Monoclinic TaSn2S3Se3 from first principles

The starting structure is that of SnSe2 (P-3m1), with 1/2 of the Se replaced by S and 1/3 of the Sn replaced by Ta in one ordered arrangement.

We optimised the atoms and lattice with plane-wave PBE+D3(BJ), keeping the symmetry.

Computing times, on virtual CPUs of a shared Intel Xeon (Granite Rapids) server
Method | k-points | One run
PBE+D3(BJ) | 8×8×4 | 2.4 min on 2 CPUs
r2SCAN+D3(BJ)+SOC | 8×8×4 | 7.7 min on 4 CPUs
One run is the wall time to compute the 9-atom cell from scratch, at fixed geometry with those k-points, plus any analysis of its bands, orbitals and charges, which differs between methods.

The density of states is a broadened average over interpolated bands, and can be 20% or more from the value at the Fermi level itself. The formation energy's elemental references include the S8 molecule.

data_TaSn2S3Se3
_symmetry_space_group_name_H-M 'Cm'
_symmetry_Int_Tables_number 8
_cell_length_a 13.402
_cell_length_b 3.613
_cell_length_c 8.861
_cell_angle_alpha 90
_cell_angle_beta 101.89
_cell_angle_gamma 90
loop_
_atom_site_label
_atom_site_fract_x
_atom_site_fract_y
_atom_site_fract_z
S1 0.8054 0 0.8481
S2 0.4692 0 0.2
S3 0.8612 0 0.4863
Se1 0.2035 0 0.1266
Se2 0.1393 0 0.5485
Se3 0.5251 0 0.7881
Sn1 0.9969 0 0.0072
Sn2 0.666 0 0.3296
Ta1 0.3334 0 0.6656

Method | Formation energy (eV/atom) | Volume per atom (Å³) | Density of states at E_F (states/eV per atom)
PBE+D3(BJ) | −0.588 | 23.32 | 0.22

It has no band gap in PBE+D3(BJ).